Relaxed structures: Mn3Sn

Films of Mn3Sn with (0001) faces were cut to different thicknesses. Each has the bulk's composition, and bare surfaces. The in-plane lattice was held at the bulk's, and all atoms relaxed.

The (0001) surface of Mn3Sn (P63/mmc), 4.2 Å film, spin-polarized, relaxed in PBEsol (GPAW):
8
Lattice="5.3688 0 0 -2.6844 4.6495 0 0 0 15.1236" pbc="T T F"
Sn 2.684 1.55 6.058
Mn 0 1.593 6.646
Mn -1.305 3.853 6.646
Mn 1.305 3.853 6.646
Mn 1.379 0.796 8.477
Mn 3.989 0.796 8.477
Mn 2.684 3.057 8.477
Sn 0 3.1 9.066
